Crystal record: Cs2La2Sb2O (Imm2)

This crystal was modelled from K2La2Sb2O (Imm2; itself made from Ba4Sb2O by substitution) by replacing K by Cs.

The geometry is from PBE (VASP, 520 eV cutoff) under symmetry constraints. Values from the machine-learned potential MACE-MPA-0 follow a separate relaxation.

Computing times, on virtual CPUs of a shared server
Method | k-points | One run
PBE (VASP) | 8×8×8 | 4.2 min on 6 CPUs
MACE-MPA-0 | n/a | under 1 s on 1 CPU
One run is the wall time to compute the 7-atom cell from scratch, at fixed geometry with those k-points, plus any analysis of its bands, orbitals and charges, which differs between methods.

A machine-learned potential finds that this structure, once disturbed, distorts and gains at least 171 meV per atom.

Method | Formation energy (eV/atom) | Volume per atom (Å³)
PBE | −1.071 | 35.95
MACE-MPA-0 | −1.111 | 34.50

It has no band gap in PBE.

At 0 K, MACE-MPA-0 finds it unstable, with imaginary vibration at the zone centre (down to 159i cm⁻¹).

The crystal is orthorhombic (Imm2). Its primitive cell in POSCAR format:
Cs2La2Sb2O
1.0
0 -5.0244 0
-5.4647 0 0
2.7324 -2.5122 -9.164
O Cs Sb La
1 2 2 2
Direct
0.548 0.452 0.9039
0.3178 0.6822 0.3644
0.9785 0.5215 0.0431
0.8604 0.1396 0.2793
0.1244 0.8756 0.7511
0.664 0.336 0.6721
0.5069 0.9931 0.9861